Orthorhombic CoMnFeS4 from first principles

This crystal was derived from CoMnNiS4 (Imma; itself made from NiCo2S4 by substitution) by replacing Ni by Fe.

The geometry is from PBE (VASP, 500 eV cutoff) under symmetry constraints. Values from the machine-learned potential MACE-MPA-0 follow a separate relaxation.

Computing times, on virtual CPUs of a shared server
Method | k-points | One run
PBE (VASP) | 7×7×7 | 5.6 min on 16 CPUs
MACE-MPA-0 | n/a | under 1 s on 1 CPU
One run is the wall time to compute the 14-atom cell from scratch, at fixed geometry with those k-points, plus any analysis of its bands, orbitals and charges, which differs between methods.

The density of states is a broadened average over interpolated bands, and can be 20% or more from the value at the Fermi level itself. The formation energy's elemental references include antiferromagnetic fcc Mn and the S8 molecule. Bulk CoMnFeS4 was computed with parallel spins. At its relaxed geometry under PBE, one antiparallel start ends about 110 meV per magnetic atom lower, so the moment, gap and stability given are not the ground state's.

Property | PBE | MACE-MPA-0
Formation energy (eV/atom) | −0.443 | −0.457
Spin moment per atom (μB) | 0.63 | n/a
Volume per atom (Å³) | 15.32 | 15.05
Bulk modulus (GPa) | n/a | 86
Density of states within 0.4 eV of E_F (states/eV per atom) | 0.81 | n/a

It has no band gap in PBE, and the states at the Fermi level are mainly Fe d, Mn d and Co d.

At 0 K, MACE-MPA-0 finds no imaginary vibration at the zone centre.

The crystal is orthorhombic (Imma). Its primitive cell in POSCAR format:
CoMnFeS4
1.0
-3.3595 3.3813 4.7211
3.3595 -3.3813 4.7211
3.3595 3.3813 -4.7211
S Mn Co Fe
8 2 2 2
Direct
0.7509 0.7428 0.0082
0.2478 0.2705 0.5227
0.2478 0.7251 0.9773
0.7654 0.2572 0.5082
0.7522 0.2749 0.0227
0.2346 0.7428 0.4918
0.2491 0.2572 0.9918
0.7522 0.7295 0.4773
0 0.5 0
0 0 0.5
0 0.5 0.5
0.5 0.5 0
0.6293 0.8793 0.75
0.3707 0.1207 0.25